Tetragonal ErTi3Ni4 from first principles

The starting structure is that of NiTi (I4/mmm), with the Ti on one of its sites replaced by Er.

Method
VASP relaxed the atoms and the lattice in PBE, with PBE PAW potentials (Ti_pv, Ni_pv, Er_3), a 520 eV cutoff, Gaussian smearing of 0.1 eV and 6×6×6 k-points along the computed cell's own vectors. The spins are collinear and spin–orbit coupling is left out, so no moment has an orbital part. An atom's moment is the part within a sphere round it, so the atoms' moments needn't add up to the cell's. In a test, a search of spin orders like the one below ended with antiparallel spins for three in four known antiferromagnets, and with parallel ones for seven in eight ferromagnets.

Computing times, on virtual CPUs of a shared Intel Xeon server
Method | k-points | Work | Runs | Total CPU time
PBE (VASP) | 6×6×6 | 1 cell of 16 atoms, relaxed | 4 | 7.5 h
A total includes any relaxation, mostly from another method's geometry, and further runs for band edges, spin states, other properties or references, whose cells and meshes can differ.

A machine-learned potential finds that the relaxed structure, once disturbed, distorts and gains about 33 meV per atom or more. The 4f electrons of Er are frozen in the core, as in Er³⁺, so no computed moment includes theirs. By Hund's rules the free ion has 9 μB, from spin and orbit together, and a crystal's field can lower that. The PBE formation energy is against the pure elements, each relaxed by the same method, and has no fitted corrections. In a test on known compounds, such values lay typically 0.05 eV per atom from measured enthalpies, and over 0.18 in one case of ten. It doesn't show whether the crystal is stable against other compounds.

Results
Net spin moment of the 16-atom cell, without the 4f electrons of Er: PBE gives 1.86 μB
Formation energy: PBE gives −0.332 eV/atom
Volume: PBE gives 14.85 Å³ per atom

In PBE the state given has parallel spins, and no gap or one of under 0.1 eV. Its spins started with sizes of 1.5 μB on Ni. The crystal was first relaxed from a start with parallel spins, and two other patterns of signs were then tried at that geometry. The first state is the one given. The nearest other had no atom with a moment of 0.1 μB or more, with a net moment of 0.00 μB for this cell, and lay 2 meV per atom of Ni above it. So small a difference leaves the true order open. The relaxation kept the symmetry of the atoms and their starting spins. Any distortions of under 0.02 Å were then averaged out. The crystal started in the space group I4/mmm and ended in P4/mmm.

Structure
The crystal is tetragonal, P4/mmm (No. 123), with a = 4.283 Å, c = 6.478 Å. These and the sites are of the conventional cell, and the computed one has 16 atoms.

Element | Site | Position | Spin moment in PBE, without the 4f electrons of Er (μB)
Ti | 1b | 0, 0, 1/2 | 0.58
Ti | 1c | 1/2, 1/2, 0 | 0.02
Ti | 1a | 0, 0, 0 | 0.03
Ni | 4i | 0, 1/2, 0.2104 | 0.01
Er | 1d | 1/2, 1/2, 1/2 | 0.15